Relaxed structures: MgHfSn2

Films of MgHfSn2 were cut with (10-10) or (11-20) faces. Each has the bulk's composition, and bare surfaces. The in-plane lattice was held at the bulk's, and all atoms relaxed.

The (10-10) surface of MgHfSn2 (R-3m), 8.6 Å film, relaxed in r2SCAN:
36
Lattice="28.2592 0 0 0 3.3341 0 0 0 20.6261" pbc="T T F"
Sn 16.375 1.667 6.502
Sn 2.678 1.667 6.635
Mg 9.679 1.667 6.679
Hf 23.569 1.667 7.017
Mg 18.803 0 7.121
Sn 25.996 0 7.073
Sn 11.89 0 7.438
Hf 4.924 0 7.747
Mg 0.063 1.667 7.792
Sn 7.312 1.667 8.233
Sn 21.004 1.667 8.158
Hf 14.129 1.667 8.401
Sn 16.596 0 9.142
Sn 2.294 0 9.359
Hf 23.413 0 9.504
Mg 9.564 0 9.57
Sn 25.868 1.667 9.851
Hf 4.71 1.667 10.313
Mg 18.839 1.667 10.313
Sn 11.811 1.667 10.775
Hf 14.266 0 11.122
Mg 28.115 0 11.056
Sn 7.126 0 11.267
Sn 21.082 0 11.484
Hf 23.55 1.667 12.226
Sn 2.107 1.667 12.393
Sn 16.675 1.667 12.468
Mg 9.357 1.667 12.834
Hf 4.496 0 12.879
Sn 25.789 0 13.188
Mg 18.876 0 13.505
Sn 11.683 0 13.553
Hf 14.11 1.667 13.609
Mg 27.999 1.667 13.948
Sn 6.741 1.667 13.991
Sn 21.304 1.667 14.124

The (10-10) surface of MgHfSn2 (R-3m), 8.6 Å film, relaxed in PBEsol:
36
Lattice="28.2745 0 0 0 3.3022 0 0 0 20.6261" pbc="T T F"
Sn 16.354 1.651 6.54
Sn 2.665 1.651 6.661
Mg 9.677 1.651 6.677
Hf 23.546 1.651 7.004
Mg 18.798 0 7.148
Sn 25.959 0 7.117
Sn 11.896 0 7.559
Hf 4.897 0 7.788
Mg 0.047 1.651 7.818
Sn 7.288 1.651 8.216
Sn 21.016 1.651 8.231
Hf 14.15 1.651 8.47
Sn 16.598 0 9.197
Sn 2.302 0 9.402
Hf 23.443 0 9.482
Mg 9.53 0 9.56
Sn 25.895 1.651 9.916
Hf 4.712 1.651 10.313
Mg 18.85 1.651 10.313
Sn 11.804 1.651 10.71
Hf 14.256 0 11.145
Mg 28.169 0 11.066
Sn 7.123 0 11.224
Sn 21.102 0 11.43
Hf 23.549 1.651 12.156
Sn 2.137 1.651 12.41
Sn 16.683 1.651 12.395
Hf 4.527 0 12.838
Mg 9.378 1.651 12.808
Sn 25.803 0 13.068
Sn 11.741 0 13.509
Mg 18.901 0 13.478
Hf 14.153 1.651 13.622
Mg 28.022 1.651 13.95
Sn 6.76 1.651 13.965
Sn 21.345 1.651 14.086

The (11-20) surface of MgHfSn2 (R-3m), 8.3 Å film, relaxed in r2SCAN:
20
Lattice="9.6144 -0.0191 0 -1.145 5.6602 0 0 0 19.6044" pbc="T T F"
Sn 2.177 1.445 6.428
Mg -0.573 2.83 6.399
Sn 6.292 4.197 6.428
Hf 4.807 -0.01 6.842
Mg 0 0 7.97
Sn 6.982 1.495 7.979
Sn 1.487 4.146 7.979
Hf 4.235 2.821 8.257
Hf 4.807 -0.01 9.802
Sn 2.023 1.363 9.802
Mg -0.573 2.83 9.802
Sn 6.446 4.278 9.802
Hf 4.235 2.821 11.347
Mg 0 0 11.634
Sn 6.982 1.495 11.625
Sn 1.487 4.146 11.625
Hf 4.807 -0.01 12.763
Sn 2.177 1.445 13.176
Mg -0.573 2.83 13.206
Sn 6.292 4.197 13.176

The (11-20) surface of MgHfSn2 (R-3m), 8.3 Å film, relaxed in PBEsol:
20
Lattice="9.6157 0 0 -1.134 5.606 0 0 0 19.6044" pbc="T T F"
Mg -0.567 2.803 6.416
Sn 2.19 1.429 6.468
Sn 6.292 4.177 6.468
Hf 4.808 0 6.873
Mg 0 0 7.991
Sn 6.977 1.495 8.026
Sn 1.505 4.111 8.026
Hf 4.241 2.803 8.27
Hf 4.808 0 9.802
Sn 2.039 1.349 9.802
Mg -0.567 2.803 9.802
Sn 6.442 4.257 9.802
Hf 4.241 2.803 11.335
Mg 0 0 11.613
Sn 6.977 1.495 11.579
Sn 1.505 4.111 11.579
Hf 4.808 0 12.732
Sn 2.19 1.429 13.137
Sn 6.292 4.177 13.137
Mg -0.567 2.803 13.189
